Relaxed structures: AgPS3

In AgPS3, a fraction x of the P atoms was replaced by Sb. Every composition used one cell of 10 atoms with 2 of these sites, and the atoms and the lattice relaxed.

AgPS3 (C2/m), relaxed in r2SCAN (VASP):
{"group": "C2/m", "cell": {"a": 11.239, "b": 6.996, "c": 7.064, "beta": 127.15}, "sites": [["Ag", "4g", 0, 0.2716, 0], ["P", "4i", 0.1525, 0.5, 0.7158], ["S", "4h", 0, 0.2784, 0.5], ["S", "4i", 0.1773, 0, 0.3014], ["S", "4i", 0.2007, 0.5, 0.0393]]}

AgPS3 (C2/m), relaxed in PBE+D3(BJ) (CP2K):
{"group": "C2/m", "cell": {"a": 10.94, "b": 6.812, "c": 6.64, "beta": 125.28}, "sites": [["Ag", "4g", 0, 0.2812, 0], ["P", "4i", 0.1582, 0.5, 0.5941], ["S", "4h", 0, 0.2696, 0.5], ["S", "4i", 0.1797, 0, 0.0436], ["S", "4i", 0.218, 0.5, 0.3563]]}

Ag2SbPS6 (Cm), relaxed in PBEsol (VASP):
{"group": "Cm", "cell": {"a": 11.431, "b": 6.853, "c": 6.651, "beta": 123.79}, "sites": [["Ag", "4b", 0.4931, 0.2399, 0.0287], ["P", "2a", 0.161, 0.5, 0.5749], ["S", "2a", 0.1405, 0, 0.008], ["S", "2a", 0.2332, 0.5, 0.3598], ["S", "2a", 0.2917, 0.5, 0.9323], ["S", "2a", 0.314, 0, 0.7344], ["S", "4b", 0.0168, 0.2598, 0.4635], ["Sb", "2a", 0.3397, 0, 0.4061]]}

Ag2SbPS6 (Cm), relaxed in PBE+D3(BJ) (CP2K):
{"group": "Cm", "cell": {"a": 11.386, "b": 6.773, "c": 6.632, "beta": 123.12}, "sites": [["Ag", "4b", 0.4963, 0.2291, 0.0221], ["P", "2a", 0.1625, 0.5, 0.584], ["S", "2a", 0.1432, 0, 0.9954], ["S", "2a", 0.2336, 0.5, 0.3624], ["S", "2a", 0.2965, 0.5, 0.9393], ["S", "2a", 0.2982, 0, 0.7224], ["S", "4b", 0.019, 0.2555, 0.4756], ["Sb", "2a", 0.3353, 0, 0.401]]}

AgSbS3 (C2/m), relaxed in PBEsol (VASP):
{"group": "C2/m", "cell": {"a": 11.94, "b": 6.65, "c": 7.612, "beta": 128.04}, "sites": [["Ag", "4g", 0, 0.2757, 0], ["S", "4h", 0, 0.2365, 0.5], ["S", "4i", 0.1478, 0, 0.2955], ["S", "4i", 0.2008, 0.5, 0.0754], ["Sb", "4i", 0.1694, 0.5, 0.7358]]}

AgSbS3 (C2/m), relaxed in PBE+D3(BJ) (CP2K) (doubtful: it relaxed to a cell whose proportions differ from the given one's by over 8%):
{"group": "C2/m", "cell": {"a": 11.729, "b": 6.705, "c": 7.039, "beta": 123.83}, "sites": [["Ag", "4g", 0, 0.2808, 0], ["S", "4h", 0, 0.2369, 0.5], ["S", "4i", 0.1567, 0, 0.9992], ["S", "4i", 0.2141, 0.5, 0.3086], ["Sb", "4i", 0.1724, 0.5, 0.6059]]}
